Computed properties of Ta3WCN3 (Pm)

The starting structure is that of TaN (P-6m2), with 1/4 of the N replaced by C and 1/4 of the Ta replaced by W in one ordered arrangement.

Method
The geometry is from PBEsol (our DFT code, 420 eV cutoff) under symmetry constraints. Values from the machine-learned potential PET-OMAD-S and LDA (VASP) follow a separate relaxation.

Computing times, on virtual CPUs of a shared AMD EPYC server
Method | k-points | One run
PBEsol (our DFT code) | 8×13×7 | 90 s on 1 CPU
LDA (VASP) | 8×13×7 | not given
r2SCAN (our DFT code) | 8×13×7 | 2.3 min on 1 CPU
v2-sregTM (VASP) | 8×13×7 | not given
HSE06 (our DFT code) | 7×11×6 | 1.7 min on 4 CPUs
PET-OMAD-S | n/a | under 1 s on 1 CPU
One run is the wall time to compute the 8-atom cell from scratch, at fixed geometry with those k-points, plus any analysis of its bands, orbitals and charges, which differs between methods.

The formation energy's elemental references include diamond-cubic C. The density of states is a broadened average over interpolated bands, and can be 20% or more from the value at the Fermi level itself.

Structure
Monoclinic, Pm (No. 6), with a = 5.060 Å, b = 2.920 Å, c = 5.723 Å, β = 90.0°
C 1b (0.164, 1/2, 0.493)
N 1a (0.666, 0, 0.004), 1a (0.669, 0, 0.496), 1b (0.167, 1/2, 0.006)
Ta 1a (0.999, 0, 0.749), 1b (0.501, 1/2, 0.750), 1b (0.499, 1/2, 0.251)
W 1a (0.002, 0, 0.252)

Properties
Property | Method and value
Formation energy (eV/atom) | PBEsol gives −1.012, PET-OMAD-S gives −1.011, LDA gives −1.184
Volume per atom (Å³) | PBEsol gives 10.57, PET-OMAD-S gives 10.59, LDA gives 10.46
Bulk modulus (GPa) | PBEsol gives 370, PET-OMAD-S gives 328
Density of states at E_F (states/eV per atom) | PBEsol gives 0.07, LDA gives 0.08
Shear modulus (GPa) | PBEsol gives 259, PET-OMAD-S gives 210
Debye temperature from elasticity (K) | PBEsol gives 617, PET-OMAD-S gives 557
Highest phonon at Γ (cm⁻¹) | PBEsol gives 716, PET-OMAD-S gives 691

It has no band gap in PBEsol, and the states at the Fermi level are mainly Ta d. It has none in HSE06 either.

Stability
At 0 K, PBEsol finds no imaginary vibration in a supercell of 128 atoms.